TaNbC2 (P-6)

The starting structure is that of TaN (P-62m), with N replaced by C and half of the Ta replaced by Nb in one ordered arrangement.

How was it computed?
We optimised the atoms and lattice with plane-wave PBEsol in VASP, keeping the symmetry. We then ran LAK (VASP) on the result. For comparison we relaxed it with the machine-learned potential PET-OMAD-S.

Computing times, on virtual CPUs of a shared server
Method | k-points | One run
PBEsol (VASP) | 7×7×6 | 4 min on 1 CPU
LAK (VASP) | 7×7×6 | 4.5 min on 4 CPUs
PET-OMAD-S | n/a | under 1 s on 1 CPU
One run is the wall time to compute the 12-atom cell from scratch, at fixed geometry with those k-points, plus any analysis of its bands, orbitals and charges, which differs between methods.

The density of states is a broadened average over interpolated bands, and can be 20% or more from the value at the Fermi level itself. The formation energy's elemental references include diamond-cubic C.

Where are the atoms?
data_TaNbC2
_symmetry_space_group_name_H-M 'P-6'
_symmetry_Int_Tables_number 174
_cell_length_a 5.246
_cell_length_b 5.246
_cell_length_c 6.006
_cell_angle_alpha 90
_cell_angle_beta 90
_cell_angle_gamma 120
loop_
_atom_site_label
_atom_site_fract_x
_atom_site_fract_y
_atom_site_fract_z
C1 0 0.4073 0.2524
Nb1 0.3333 0.6667 0
Nb2 0.6667 0.3333 0
Nb3 0.6667 0.3333 0.5
Ta1 0 0 0.2354
Ta2 0.3333 0.6667 0.5

What does the calculation predict?
Method | Formation energy (eV/atom) | Volume per atom (Å³) | Bulk modulus (GPa) | Density of states within 0.4 eV of E_F (states/eV per atom)
PBEsol | −0.113 | 11.93 | n/a | 0.52
PET-OMAD-S | −0.163 | 11.99 | 266 | n/a
LAK | n/a | n/a | n/a | 0.40

It has no band gap in PBEsol, and the states at the Fermi level are mainly Ta d and Nb d.

What has been measured?
A sample of this composition has been made, with a cell that fits Fm-3m (Demirskyi et al., 2022).

What is known of its stability?
At 0 K, PET-OMAD-S finds no imaginary vibration in a supercell of 48 atoms.